Relaxed structures: Li6ZnCl8

One point defect at a time was put into Li6ZnCl8: Cl vacancy (6-fold site); Cl interstitial; Cu interstitial. The perfect cell has 30 atoms. Its lattice was held, and the atoms relaxed.

Li6ZnCl8 (Fm-3m), relaxed in RPBE (VASP):
{"group": "Fm-3m", "cell": {"a": 10.541}, "sites": [["Cl", "8c", 0.25, 0.25, 0.25], ["Cl", "24e", 0, 0, 0.2384], ["Li", "24d", 0, 0.25, 0.25], ["Zn", "4a", 0, 0, 0]]}

A neutral Cl vacancy (6-fold site) in Li6ZnCl8 (Fm-3m), 30-atom cell, spin-polarized, relaxed in PBEsol (GPAW):
{"group": "P-4m2", "cell": {"a": 7.184, "c": 10.16}, "sites": [["Cl", "1a", 0, 0, 0], ["Cl", "1b", 0.5, 0.5, 0], ["Cl", "1c", 0.5, 0.5, 0.5], ["Cl", "2g", 0, 0.5, 0.0096], ["Cl", "2g", 0, 0.5, 0.4918], ["Cl", "8l", 0.24, 0.2581, 0.2515], ["Li", "2e", 0, 0, 0.252], ["Li", "2f", 0.5, 0.5, 0.251], ["Li", "4h", 0.2499, 0.2499, 0], ["Li", "4i", 0.2486, 0.2486, 0.5], ["Zn", "2g", 0, 0.5, 0.2509]]}

A neutral Cl interstitial in Li6ZnCl8 (Fm-3m), 30-atom cell, spin-polarized, relaxed in PBEsol (GPAW):
31
Lattice="0 -5.0801 -5.0801 0 -5.0801 5.0801 -10.1602 0 0" pbc="T T T"
Zn -0.391 -5.08 -4.951
Cl -8.261 -5.082 -4.549
Cl -5.252 -5.08 -2.566
Li -2.729 -5.08 -2.582
Li -0.143 -7.59 -2.465
Cl -0.294 -5.08 -2.454
Li -0.144 -2.57 -2.465
Cl -7.76 -7.635 -2.446
Cl -7.76 -2.526 -2.445
Li -7.889 -5.08 -2.234
Zn -5.086 -5.08 -0.219
Cl -2.599 -5.08 -0.134
Li -2.651 -7.57 -0.023
Cl -5.143 -7.414 -0.036
Cl -5.144 -2.746 -0.037
Li -2.652 -2.59 -0.023
Li -7.753 -7.661 0.08
Cl -0.187 -7.693 0.069
Cl -7.628 -5.081 0.116
Li -7.755 -2.501 0.08
Cl -0.188 -2.468 0.069
Cl -4.758 -5.079 2.137
Li -2.433 -5.08 2.387
Li -5.183 -7.553 2.533
Cl -2.646 -7.629 2.52
Li -7.809 -5.08 2.541
Li -5.183 -2.603 2.532
Cl -2.646 -2.53 2.521
Cl -0.081 -5.08 2.746
Cl -6.159 -5.08 4.242
Cl -2.696 -5.08 5.058

A neutral Cu interstitial in Li6ZnCl8 (Fm-3m), 30-atom cell, spin-polarized, relaxed in PBEsol (GPAW):
{"group": "P4/mmm", "cell": {"a": 7.184, "c": 10.16}, "sites": [["Cl", "2g", 0, 0, 0.2417], ["Cl", "2h", 0.5, 0.5, 0.239], ["Cl", "4i", 0, 0.5, 0.251], ["Cl", "4j", 0.2401, 0.2401, 0], ["Cl", "4k", 0.2396, 0.2396, 0.5], ["Cu", "1b", 0, 0, 0.5], ["Li", "2e", 0, 0.5, 0.5], ["Li", "2f", 0, 0.5, 0], ["Li", "8r", 0.2562, 0.2562, 0.2465], ["Zn", "1a", 0, 0, 0], ["Zn", "1d", 0.5, 0.5, 0.5]]}

A neutral Cu interstitial in Li6ZnCl8 (Fm-3m), 30-atom cell, spin-polarized, relaxed in RPBE (VASP):
{"group": "P4/mmm", "cell": {"a": 7.454, "c": 10.541}, "sites": [["Cl", "2g", 0, 0, 0.237], ["Cl", "2h", 0.5, 0.5, 0.2393], ["Cl", "4i", 0, 0.5, 0.25], ["Cl", "4j", 0.2379, 0.2379, 0], ["Cl", "4k", 0.2369, 0.2369, 0.5], ["Cu", "1b", 0, 0, 0.5], ["Li", "2e", 0, 0.5, 0.5], ["Li", "2f", 0, 0.5, 0], ["Li", "8r", 0.2575, 0.2575, 0.2441], ["Zn", "1a", 0, 0, 0], ["Zn", "1d", 0.5, 0.5, 0.5]]}
